Relaxed structures: Si2CN4

In Si2CN4, every Si atom was replaced by Ge or Sn. Each began in the structure of Si2CN4, and the atoms and the lattice relaxed within its symmetry.

Ge2CN4 (Aea2), held on the lattice of Si2CN4, relaxed in PBEsol (GPAW) (doubtful):
{"group": "Aea2", "cell": {"a": 5.508, "b": 14.009, "c": 4.874}, "sites": [["C", "4a", 0, 0, 0.022], ["Ge", "8b", 0.0799, 0.1942, 0.9146], ["N", "8b", 0.0559, 0.4161, 0.5372], ["N", "8b", 0.1081, 0.2064, 0.5432]]}
